Relaxed structures: Ta4N5

Films of Ta4N5 with (001) faces were cut to different thicknesses. Each has the bulk's composition, and bare surfaces. The in-plane lattice was held at the bulk's, and all atoms relaxed.

Ta4N5 (I4/m), relaxed in PBE (VASP):
{"group": "I4/m", "cell": {"a": 6.892, "c": 4.295}, "sites": [["N", "2b", 0, 0, 0.5], ["N", "8h", 0.0918, 0.3072, 0], ["Ta", "8h", 0.1048, 0.2839, 0.5]]}

The (001) surface of Ta4N5 (I4/m), 4.3 Å film, relaxed in PBE (VASP):
18
Lattice="6.892 0 0 0 6.892 0 0 0 15.1476" pbc="T T F"
N 0 0 6.251
N 2.798 1.288 6.426
N 5.604 2.798 6.426
N 1.288 4.094 6.426
N 4.094 5.604 6.426
Ta 4.848 0.808 6.63
Ta 0.808 2.044 6.63
Ta 6.084 4.848 6.63
Ta 2.044 6.084 6.63
Ta 2.638 1.402 8.518
Ta 5.49 2.638 8.518
Ta 1.402 4.254 8.518
Ta 4.254 5.49 8.518
N 4.734 0.648 8.721
N 0.648 2.158 8.721
N 6.244 4.734 8.721
N 2.158 6.244 8.721
N 3.446 3.446 8.896

The (001) surface of Ta4N5 (I4/m), 6.4 Å film, relaxed in PBE (VASP):
27
Lattice="6.892 0 0 0 6.892 0 0 0 17.2952" pbc="T T F"
N 0 0 6.263
N 2.795 1.26 6.441
N 5.632 2.795 6.441
N 1.26 4.097 6.441
N 4.097 5.632 6.441
Ta 4.883 0.783 6.651
Ta 0.783 2.009 6.651
Ta 6.109 4.883 6.651
Ta 2.009 6.109 6.651
N 4.839 0.666 8.648
Ta 2.787 1.506 8.648
N 0.666 2.053 8.648
Ta 5.386 2.787 8.648
N 3.446 3.446 8.648
Ta 1.506 4.105 8.648
N 6.226 4.839 8.648
Ta 4.105 5.386 8.648
N 2.053 6.226 8.648
Ta 4.883 0.783 10.644
Ta 0.783 2.009 10.644
Ta 6.109 4.883 10.644
Ta 2.009 6.109 10.644
N 2.795 1.26 10.854
N 5.632 2.795 10.854
N 1.26 4.097 10.854
N 4.097 5.632 10.854
N 0 0 11.033

The (001) surface of Ta4N5 (I4/m), 8.6 Å film, relaxed in PBE (VASP):
36
Lattice="6.892 0 0 0 6.892 0 0 0 19.4428" pbc="T T F"
N 0 0 6.287
N 2.771 1.282 6.413
N 5.61 2.771 6.413
N 1.282 4.121 6.413
N 4.121 5.61 6.413
Ta 4.832 0.82 6.615
Ta 0.82 2.06 6.615
Ta 6.072 4.832 6.615
Ta 2.06 6.072 6.615
N 4.772 0.632 8.646
Ta 2.753 1.508 8.603
N 0.632 2.12 8.646
Ta 5.384 2.753 8.603
Ta 1.508 4.139 8.603
N 6.26 4.772 8.646
Ta 4.139 5.384 8.603
N 2.12 6.26 8.646
N 3.446 3.446 8.669
N 0 0 10.774
Ta 4.954 0.693 10.84
N 2.814 1.326 10.797
Ta 0.693 1.938 10.84
N 5.566 2.814 10.797
N 1.326 4.078 10.797
Ta 6.199 4.954 10.84
N 4.078 5.566 10.797
Ta 1.938 6.199 10.84
Ta 2.626 1.386 12.828
Ta 5.506 2.626 12.828
Ta 1.386 4.266 12.828
Ta 4.266 5.506 12.828
N 4.728 0.675 13.03
N 0.675 2.164 13.03
N 6.217 4.728 13.03
N 2.164 6.217 13.03
N 3.446 3.446 13.156
